Crystal record: PdTi2Te4 (C2/m)

The starting structure is a calculated one from the Alexandria database (agm003462749).

Method
We optimised the atoms and lattice with plane-wave PBEsol in VASP, keeping the symmetry. For comparison we relaxed it with the machine-learned potential PET-OMat-S and r2SCAN (VASP).

Computing times, on virtual CPUs of a shared Intel Xeon server
Method | k-points | One run
PBEsol (VASP) | 9×6×9 | not given
r2SCAN (VASP) | 9×6×9 | not given
rMS-RPBEl (VASP) | 9×6×9 | not given
HSE06 (VASP) | 5×3×5 | not given
PET-OMat-S | n/a | under 1 s on 1 CPU
PBEsol+DMFT (w2dynamics) | 10×6×10 | 15 min on 8 CPUs
One run is the wall time to compute the 7-atom cell from scratch, at fixed geometry with those k-points, plus any analysis of its bands, orbitals and charges, which differs between methods. DMFT's k-points and times are for primitive cells, which can have fewer atoms, and one run covers its bands and all the iterations of its loop.

The density of states is a broadened average over interpolated bands, and can be 20% or more from the value at the Fermi level itself.

Structure
The crystal is monoclinic, C2/m (No. 12), with a = 14.120 Å, b = 3.774 Å, c = 6.777 Å, β = 116.9°. Its sites are Ti 4i (0.2497, 0, 0.289); Pd 2a (0, 0, 0); Te 4i (0.1084, 0, 0.455), 4i (0.3647, 0, 0.034).

Properties
Property | Method and value
Formation energy (eV/atom) | PBEsol gives −0.653, PET-OMat-S gives −0.644, r2SCAN gives −0.726
Volume per atom (Å³) | PBEsol gives 23.00, PET-OMat-S gives 24.22, r2SCAN gives 24.51
Bulk modulus (GPa) | PET-OMat-S gives 57
Density of states at E_F (states/eV per atom) | PBEsol gives 0.73, r2SCAN gives 0.51

It has no band gap in PBEsol, and the states at the Fermi level are mainly Ti d. Dynamical mean-field theory (PBEsol+DMFT in w2dynamics; U = 5.1 eV and J = 0.7 eV on Pd d; U = 3.7 eV and J = 0.57 eV on Ti d; a static U of 2 eV on Te p) describes the paramagnet at 600 K. Such results depend on U and J, and some true Mott insulators stay metals. The paramagnet is a Fermi liquid. It has a mass enhancement of 1.2 and no large unscreened d moment.

Stability
At 0 K, PET-OMat-S finds no imaginary vibration in a supercell of 28 atoms.